Relaxed structures: La5YO9

In La5YO9, one La atom in 15 (site 4 of 5) was replaced by Zr or Ba. All runs used one cell of 45 atoms, in which the atoms and the lattice relaxed.

Zr substituting for La (site 4 of 5) in La5YO9 (P3m1), 1 in 15, spin-polarized, relaxed in PBE (Quantum ESPRESSO):
{"group": "P31m", "cell": {"a": 6.726, "c": 18.305}, "sites": [["La", "1a", 0, 0, 0.5799], ["La", "2b", "1/3", "2/3", 0.5798], ["La", "2b", "1/3", "2/3", 0.9203], ["La", "3c", 0, 0.6666, 0.4056], ["La", "3c", 0, 0.6676, 0.7505], ["La", "3c", 0, 0.6735, 0.0826], ["O", "1a", 0, 0, 0.1268], ["O", "1a", 0, 0, 0.4469], ["O", "1a", 0, 0, 0.7948], ["O", "2b", "1/3", "2/3", 0.1211], ["O", "2b", "1/3", "2/3", 0.4466], ["O", "2b", "1/3", "2/3", 0.7904], ["O", "3c", 0, 0.314, 0.0026], ["O", "3c", 0, 0.329, 0.6708], ["O", "3c", 0, 0.3297, 0.3271], ["O", "3c", 0, 0.6649, 0.2198], ["O", "3c", 0, 0.6657, 0.5459], ["O", "3c", 0, 0.6949, 0.8913], ["Y", "1a", 0, 0, 0.2476], ["Y", "2b", "1/3", "2/3", 0.244], ["Zr", "1a", 0, 0, 0.9107]]}

Ba substituting for La (site 4 of 5) in La5YO9 (P3m1), 1 in 15, spin-polarized, relaxed in PBE (Quantum ESPRESSO):
{"group": "P31m", "cell": {"a": 6.789, "c": 18.516}, "sites": [["Ba", "1a", 0, 0, 0.9231], ["La", "1a", 0, 0, 0.5788], ["La", "2b", "1/3", "2/3", 0.5788], ["La", "2b", "1/3", "2/3", 0.9176], ["La", "3c", 0, 0.6618, 0.0898], ["La", "3c", 0, 0.6653, 0.7458], ["La", "3c", 0, 0.6663, 0.4079], ["O", "1a", 0, 0, 0.1281], ["O", "1a", 0, 0, 0.4445], ["O", "1a", 0, 0, 0.7772], ["O", "2b", "1/3", "2/3", 0.1327], ["O", "2b", "1/3", "2/3", 0.4457], ["O", "2b", "1/3", "2/3", 0.7805], ["O", "3c", 0, 0.3378, 0.661], ["O", "3c", 0, 0.3392, 0.3296], ["O", "3c", 0, 0.3555, 0.0137], ["O", "3c", 0, 0.6452, 0.8791], ["O", "3c", 0, 0.6681, 0.5423], ["O", "3c", 0, 0.6694, 0.2264], ["Y", "1a", 0, 0, 0.2481], ["Y", "2b", "1/3", "2/3", 0.2513]]}
